Relaxed structures: FeCoNiAl

Shear strain was applied to FeCoNiAl between [100] and [001]. The strain is the decrease of the right angle between them, in hundredths of a radian. Only the atoms relaxed in the strained cells.

FeCoNiAl (P4mm), spin-polarized, relaxed in PBEsol (VASP):
{"group": "P4mm", "cell": {"a": 2.866, "c": 5.514}, "sites": [["Al", "1a", 0, 0, 0.5012], ["Co", "1b", 0.5, 0.5, 0.2398], ["Fe", "1a", 0, 0, 0.0054], ["Ni", "1b", 0.5, 0.5, 0.7535]]}

FeCoNiAl (P4mm), +1.5% shear strain between [100] and [001], spin-polarized, relaxed in PBEsol (VASP):
{"group": "Pm", "cell": {"a": 2.867, "b": 2.866, "c": 5.514, "beta": 90.86}, "sites": [["Al", "1a", 0.9999, 0, 0.4987], ["Co", "1b", 0.5004, 0.5, 0.7602], ["Fe", "1a", 0, 0, 0.9946], ["Ni", "1b", 0.4996, 0.5, 0.2464]]}

FeCoNiAl (P4mm), +3% shear strain between [100] and [001], spin-polarized, relaxed in PBEsol (VASP):
{"group": "Pm", "cell": {"a": 2.867, "b": 2.866, "c": 5.514, "beta": 91.72}, "sites": [["Al", "1a", 0.9999, 0, 0.4988], ["Co", "1b", 0.5008, 0.5, 0.7602], ["Fe", "1a", 0, 0, 0.9946], ["Ni", "1b", 0.4993, 0.5, 0.2464]]}

FeCoNiAl (P4mm), +4.5% shear strain between [100] and [001], spin-polarized, relaxed in PBEsol (VASP):
{"group": "Pm", "cell": {"a": 2.867, "b": 2.866, "c": 5.515, "beta": 92.58}, "sites": [["Al", "1a", 0.9998, 0, 0.4988], ["Co", "1b", 0.5012, 0.5, 0.7602], ["Fe", "1a", 0, 0, 0.9947], ["Ni", "1b", 0.499, 0.5, 0.2463]]}
